Triclinic Be2Zn4Se4STe from first principles

Be2Zn4Se4STe was derived from Mg2Zn4S5Te (P3; itself made from ZnS by substitution) by replacing 80% of the S by Se in an ordered pattern, then replacing Mg by Be.

Structure relaxed by r2SCAN in our DFT code. Also run on that structure: the hybrid HSE06 (VASP). Relaxed separately: PBEsol (our DFT code).

Computing times, on virtual CPUs of a shared AMD EPYC server
Method | k-points | One run
r2SCAN (our DFT code) | 4×4×4 | 1.7 min on 1 CPU
PBEsol (our DFT code) | 4×4×4 | 87 s on 1 CPU
SCAN+rVV10 (VASP) | 4×4×4 | not given
HSE06 (VASP) | 2×2×2 | not given
DD-r2SCANH (VASP) | 2×2×2 | not given
One run is the wall time to compute the 12-atom cell from scratch, at fixed geometry with those k-points, plus any analysis of its bands, orbitals and charges, which differs between methods. One run of DD-r2SCANH (VASP) leaves out the run for its permittivity.

Spin-orbit coupling is left out of the properties listed below, though the crystal holds Te. The formation energy's elemental references include the S8 molecule.

Property | r2SCAN | HSE06 | PBEsol
Band gap (eV) | 2.23 | 2.72 | 1.65
Formation energy (eV/atom) | −0.789 | n/a | −0.635
Volume per atom (Å³) | 21.19 | n/a | 20.76
Mean static permittivity | 9.1 | n/a | 9.6

In r2SCAN the gap is direct; the valence edge is mainly Se p and Te p.

At 0 K, r2SCAN finds no imaginary vibration at the zone centre.

data_Be2Zn4Se4STe
_symmetry_space_group_name_H-M 'P1'
_symmetry_Int_Tables_number 1
_cell_length_a 6.452
_cell_length_b 6.736
_cell_length_c 6.741
_cell_angle_alpha 119.77
_cell_angle_beta 90.04
_cell_angle_gamma 90.1
loop_
_atom_site_label
_atom_site_fract_x
_atom_site_fract_y
_atom_site_fract_z
Be1 0.9978 0.9866 0.0004
Be2 0.9756 0.6676 0.3187
Se1 0.3483 0.9959 0.0007
Se2 0.8845 0.9816 0.6697
Se3 0.3813 0.3387 0.6722
Se4 0.8845 0.3276 0.31
S1 0.8869 0.6892 0.0172
Zn1 0.5072 0.0104 0.6855
Zn2 0 0.3439 0.6767
Zn3 0.5071 0.3148 0.3259
Zn4 0.5248 0.6764 0.9925
Te1 0.352 0.6672 0.3306